Magnetic moments of CoZnV2O7 (C2)

The starting structure is that of CuZnV2O7 (C2), with Cu replaced by Co.

Method
VASP relaxed the atoms and the lattice in PBE+U, with PBE PAW potentials (O, V_pv, Co, Zn), a 520 eV cutoff, Gaussian smearing of 0.05 eV, U = 3.25 eV on V d, U = 3.32 eV on Co d and 4×4×3 k-points along the computed cell's own vectors. r2SCAN was run once at that geometry, with no U, from the same starting spins. The spins are collinear and spin–orbit coupling is left out, so no moment has an orbital part. An atom's moment is the part within a sphere round it, so the atoms' moments needn't add up to the cell's. In a test, such moments on V to Ni lay typically 0.2 to 0.4 μB from measured ordered moments. In a test, a search of spin orders like the one below ended with antiparallel spins for three in four known antiferromagnets, and with parallel ones for seven in eight ferromagnets.

Computing times, on virtual CPUs of a shared Intel Xeon server
Method | k-points | Work | Runs | Total CPU time
PBE+U (VASP) | 4×4×3 | 1 cell of 22 atoms, relaxed | 14 | 11 h
r2SCAN (VASP) | 4×4×3 | 1 cell of 22 atoms, fixed geometry | 1 | 4.3 h
A total includes any relaxation, mostly from another method's geometry, and further runs for band edges, spin states, other properties or references, whose cells and meshes can differ.

The PBE+U formation energy is against the pure elements, each relaxed by the same method but with no U on V or Co. It includes the fitted corrections of Wang et al. (2021) that the Materials Project uses: −0.687 eV for each O, −1.700 eV for each V and −1.638 eV for each Co. In a test on known compounds, such values lay typically 0.05 eV per atom from measured enthalpies, and over 0.18 in one case of ten. It doesn't show whether the crystal is stable against other compounds.

Structure
The crystal is monoclinic (C2). Its 22-atom cell in JSON:
{"lattice_angstrom": [[3.8473, -4.1941, -0.0446], [3.8474, 4.1941, -0.0446], [-3.6803, 0.0, 9.5876]], "species": ["O", "O", "O", "O", "O", "O", "O", "O", "O", "O", "O", "O", "O", "O", "V", "V", "V", "V", "Co", "Co", "Zn", "Zn"], "fractional": [[0.7918, 0.9975, 0.6508], [0.0025, 0.2082, 0.3492], [0.2105, 0.0125, 0.8556], [0.9875, 0.7895, 0.1444], [0.5064, 0.049, 0.388], [0.951, 0.4936, 0.612], [0.4939, 0.9505, 0.1155], [0.0495, 0.5061, 0.8845], [0.3245, 0.6755, 0.5], [0.6847, 0.3153, 0.0], [0.3419, 0.1802, 0.63], [0.8198, 0.6581, 0.37], [0.6425, 0.8065, 0.8662], [0.1935, 0.3575, 0.1338], [0.4939, 0.9814, 0.5432], [0.0186, 0.5061, 0.4568], [0.5054, 0.0151, 0.9576], [0.9849, 0.4946, 0.0424], [0.0911, 0.2467, 0.7277], [0.7533, 0.9089, 0.2723], [0.9054, 0.7528, 0.773], [0.2472, 0.0946, 0.227]]}

Spin moments in μB, in the same order of atoms:
PBE+U: 0.04 −0.04 0.01 −0.01 −0.01 0.01 −0.03 0.03 0.00 0.00 0.02 −0.02 0.00 0.00 0.06 −0.06 0.00 0.00 2.67 −2.67 0.00 0.00
r2SCAN: 0.05 −0.05 0.01 −0.01 −0.02 0.02 −0.04 0.04 0.00 0.00 0.03 −0.03 −0.01 0.01 0.03 −0.03 0.01 −0.01 2.63 −2.63 0.00 0.00

Results
Property | Method and value
Net spin moment of the 22-atom cell | PBE+U gives 0.00 μB, r2SCAN gives 0.00 μB
Formation energy | PBE+U gives −2.083 eV/atom
Volume | PBE+U gives 14.00 Å³ per atom

In PBE+U the state given has antiparallel spins that cancel, and a gap at the computed k-points. Its spins started with sizes of 0.6 μB on Co. The crystal was first relaxed from a start with parallel spins, and one other pattern of signs was then tried at that geometry. That lay 1 meV per atom of Co below the first state, so it was relaxed in its turn and is the one given. The first had parallel spins, with a net moment of 6.00 μB for this cell. So small a difference leaves the true order open. The relaxation kept the symmetry of the atoms and their starting spins. Any distortions of under 0.02 Å were then averaged out.